Relaxed structures: SiSn

The amount of Pb in SiSn was varied, by putting it in place of one Sn atom in cells of 36, 16 and 8 atoms. In each cell the atoms and the lattice relaxed.

SiSn (P-6m2), relaxed in rSCAN (GPAW):
{"group": "P-6m2", "cell": {"a": 4.231, "c": 6.993}, "sites": [["Si", "2g", 0, 0, 0.3305], ["Sn", "2h", "1/3", "2/3", 0.2029]]}

Pb substituting for Sn in SiSn (P-6m2), 5.56% Pb, relaxed in r2SCAN (VASP):
{"group": "R3m", "cell": {"a": 12.722, "c": 20.989}, "sites": [["Pb", "3a", 0, 0, 0.3773], ["Si", "9b", 0.1072, 0.5536, 0], ["Si", "9b", 0.1104, 0.5552, 0.2219], ["Si", "9b", 0.1106, 0.5553, 0.8874], ["Si", "9b", 0.1108, 0.5554, 0.3347], ["Si", "9b", 0.111, 0.5555, 0.5546], ["Si", "9b", 0.111, 0.5555, 0.6675], ["Sn", "3a", 0, 0, 0.0433], ["Sn", "3a", 0, 0, 0.1789], ["Sn", "3a", 0, 0, 0.5147], ["Sn", "3a", 0, 0, 0.7101], ["Sn", "3a", 0, 0, 0.8456], ["Sn", "18c", 0, 0.3337, 0.3766], ["Sn", "18c", 0, 0.3336, 0.1787]]}

Pb substituting for Sn in SiSn (P-6m2), 5.56% Pb, relaxed in PBEsol (GPAW):
{"group": "R3m", "cell": {"a": 12.685, "c": 20.863}, "sites": [["Pb", "3a", 0, 0, 0.3773], ["Si", "9b", 0.1072, 0.5536, 0.0002], ["Si", "9b", 0.1103, 0.5551, 0.8871], ["Si", "9b", 0.1105, 0.5553, 0.2216], ["Si", "9b", 0.1108, 0.5554, 0.3349], ["Si", "9b", 0.111, 0.5555, 0.5544], ["Si", "9b", 0.111, 0.5555, 0.6679], ["Sn", "3a", 0, 0, 0.0435], ["Sn", "3a", 0, 0, 0.179], ["Sn", "3a", 0, 0, 0.5147], ["Sn", "3a", 0, 0, 0.7101], ["Sn", "3a", 0, 0, 0.8455], ["Sn", "18c", 0.0002, 0.3337, 0.3767], ["Sn", "18c", 0.0004, 0.3333, 0.5119]]}

Pb substituting for Sn in SiSn (P-6m2), 12.5% Pb, relaxed in r2SCAN (VASP):
16
Lattice="-2.1234 7.0182 -3.6778 2.1234 7.0182 3.6779 4.2472 -0.0001 -7.3559" pbc="T T T"
Sn 2.123 5.591 -8.582
Sn 2.122 8.443 -8.581
Si 2.121 2.331 -6.096
Si 2.116 4.698 -6.129
Si 2.093 9.349 -6.144
Sn 4.25 5.543 -4.906
Sn -0.003 5.602 -4.908
Sn -0.004 8.446 -4.908
Pb 4.251 8.427 -4.906
Si 0.03 2.349 -2.469
Si 0.006 4.717 -2.455
Si 0.003 9.33 -2.454
Si 0.007 11.702 -2.456
Si 4.242 4.698 -2.446
Sn 2.125 5.602 -1.221
Sn 2.125 8.446 -1.22

Pb substituting for Sn in SiSn (P-6m2), 12.5% Pb, relaxed in PBEsol (GPAW):
16
Lattice="-2.1162 6.9825 -3.6646 2.1155 6.9825 3.6649 4.2332 -0.0004 -7.3304" pbc="T T T"
Sn 2.116 5.566 -8.551
Sn 2.116 8.398 -8.551
Si 2.114 2.314 -6.075
Si 2.109 4.679 -6.106
Si 2.086 9.297 -6.123
Sn 4.237 5.518 -4.889
Sn -0.003 5.575 -4.89
Sn -0.005 8.4 -4.891
Pb 4.236 8.382 -4.889
Si 0.029 2.332 -2.46
Si 0.006 4.699 -2.447
Si 4.227 4.679 -2.438
Si 0.004 9.275 -2.445
Sn 2.117 5.575 -1.217
Sn 2.118 8.4 -1.215
Si 2.124 4.663 1.217

Pb substituting for Sn in SiSn (P-6m2), 25% Pb, relaxed in r2SCAN (VASP):
8
Lattice="2.1316 0 3.6921 -4.2633 0 0 0 -14.0799 0" pbc="T T T"
Si -2.132 -11.77 1.231
Si -2.132 -9.397 1.231
Si -2.132 -4.656 1.231
Si -2.132 -2.293 1.231
Sn 0 -12.652 2.461
Sn 0 -8.519 2.461
Pb 0 -5.618 2.461
Sn 0 -1.415 2.461

Pb substituting for Sn in SiSn (P-6m2), 25% Pb, relaxed in PBEsol (GPAW):
8
Lattice="2.1264 0 3.683 -4.2527 0 0 0 -13.9887 0" pbc="T T T"
Si -2.126 -11.7 1.228
Si -2.126 -9.328 1.228
Si -2.126 -4.633 1.228
Si -2.126 -2.271 1.228
Sn 0 -12.565 2.455
Sn 0 -8.468 2.455
Pb 0 -5.59 2.455
Sn 0 -1.4 2.455

Pb substituting for Sn in SiSn (P-6m2), 25% Pb, relaxed in LDA (ABINIT):
8
Lattice="2.1097 0 3.6541 -4.2194 0 0 0 -13.884 0" pbc="T T T"
Si -2.11 -11.611 1.218
Si -2.11 -9.26 1.218
Si -2.11 -4.596 1.218
Si -2.11 -2.254 1.218
Sn 0 -12.473 2.436
Sn 0 -8.404 2.436
Pb 0 -5.548 2.436
Sn 0 -1.389 2.436

Pb substituting for Sn in SiSn (P-6m2), 25% Pb, relaxed in rSCAN (GPAW):
8
Lattice="2.1309 0 3.6909 -4.2619 0 0 0 -14.0776 0" pbc="T T T"
Si -2.131 -11.769 1.23
Si -2.131 -9.394 1.23
Si -2.131 -4.656 1.23
Si -2.131 -2.291 1.23
Sn 0 -12.651 2.461
Sn 0 -8.517 2.461
Pb 0 -5.618 2.461
Sn 0 -1.414 2.461
